Relaxed structures: SnSiGe2

In SnSiGe2, one Ge atom in 18 (site 1 of 6) was replaced by C, As or Sb. All runs used one cell of 36 atoms, in which the atoms and the lattice relaxed.

SnSiGe2 (P3m1), relaxed in PBE (GPAW):
{"group": "P3m1", "cell": {"a": 4.178, "c": 20.513}, "sites": [["Ge", "1a", 0, 0, 0.3729], ["Ge", "1a", 0, 0, 0.8858], ["Ge", "1b", "1/3", "2/3", 0.0397], ["Ge", "1b", "1/3", "2/3", 0.5273], ["Ge", "1c", "2/3", "1/3", 0.2191], ["Ge", "1c", "2/3", "1/3", 0.7072], ["Si", "1a", 0, 0, 0.0038], ["Si", "1a", 0, 0, 0.4918], ["Si", "1c", "2/3", "1/3", 0.337], ["Sn", "1b", "1/3", "2/3", 0.1704], ["Sn", "1b", "1/3", "2/3", 0.6582], ["Sn", "1c", "2/3", "1/3", 0.8367]]}

C substituting for Ge (site 1 of 6) in SnSiGe2 (P3m1), 1 in 18, relaxed in PBE (GPAW):
{"group": "P31m", "cell": {"a": 7.145, "c": 20.352}, "sites": [["C", "1a", 0, 0, 0.9623], ["Ge", "1a", 0, 0, 0.4724], ["Ge", "2b", "1/3", "2/3", 0.4732], ["Ge", "2b", "1/3", "2/3", 0.9611], ["Ge", "3c", 0, 0.3255, 0.7853], ["Ge", "3c", 0, 0.3368, 0.29], ["Ge", "3c", 0, 0.6648, 0.6295], ["Ge", "3c", 0, 0.6759, 0.1078], ["Si", "3c", 0, 0.3286, 0.6666], ["Si", "3c", 0, 0.6659, 0.5096], ["Si", "3c", 0, 0.7225, 0.9896], ["Sn", "1a", 0, 0, 0.3393], ["Sn", "1a", 0, 0, 0.8468], ["Sn", "2b", "1/3", "2/3", 0.342], ["Sn", "2b", "1/3", "2/3", 0.8315], ["Sn", "3c", 0, 0.3385, 0.1594]]}

As substituting for Ge (site 1 of 6) in SnSiGe2 (P3m1), 1 in 18, spin-polarized, relaxed in PBE (GPAW):
{"group": "P31m", "cell": {"a": 7.262, "c": 20.498}, "sites": [["As", "1a", 0, 0, 0.0392], ["Ge", "1a", 0, 0, 0.5273], ["Ge", "2b", "1/3", "2/3", 0.0404], ["Ge", "2b", "1/3", "2/3", 0.5273], ["Ge", "3c", 0, 0.3336, 0.7066], ["Ge", "3c", 0, 0.3355, 0.2192], ["Ge", "3c", 0, 0.6665, 0.3728], ["Ge", "3c", 0, 0.6679, 0.8852], ["Si", "3c", 0, 0.3327, 0.3375], ["Si", "3c", 0, 0.6607, 0.0028], ["Si", "3c", 0, 0.6665, 0.492], ["Sn", "1a", 0, 0, 0.1729], ["Sn", "1a", 0, 0, 0.6586], ["Sn", "2b", "1/3", "2/3", 0.1709], ["Sn", "2b", "1/3", "2/3", 0.6584], ["Sn", "3c", 0, 0.3342, 0.8367]]}

Sb substituting for Ge (site 1 of 6) in SnSiGe2 (P3m1), 1 in 18, spin-polarized, relaxed in PBE (GPAW):
{"group": "P31m", "cell": {"a": 7.29, "c": 20.57}, "sites": [["Ge", "1a", 0, 0, 0.4728], ["Ge", "2b", "1/3", "2/3", 0.4728], ["Ge", "2b", "1/3", "2/3", 0.9598], ["Ge", "3c", 0, 0.3329, 0.2945], ["Ge", "3c", 0, 0.339, 0.779], ["Ge", "3c", 0, 0.666, 0.117], ["Ge", "3c", 0, 0.6672, 0.6262], ["Sb", "1a", 0, 0, 0.9598], ["Si", "3c", 0, 0.3344, 0.661], ["Si", "3c", 0, 0.6465, 0.9997], ["Si", "3c", 0, 0.667, 0.5074], ["Sn", "1a", 0, 0, 0.3422], ["Sn", "1a", 0, 0, 0.82], ["Sn", "2b", "1/3", "2/3", 0.3419], ["Sn", "2b", "1/3", "2/3", 0.8288], ["Sn", "3c", 0, 0.3332, 0.1648]]}
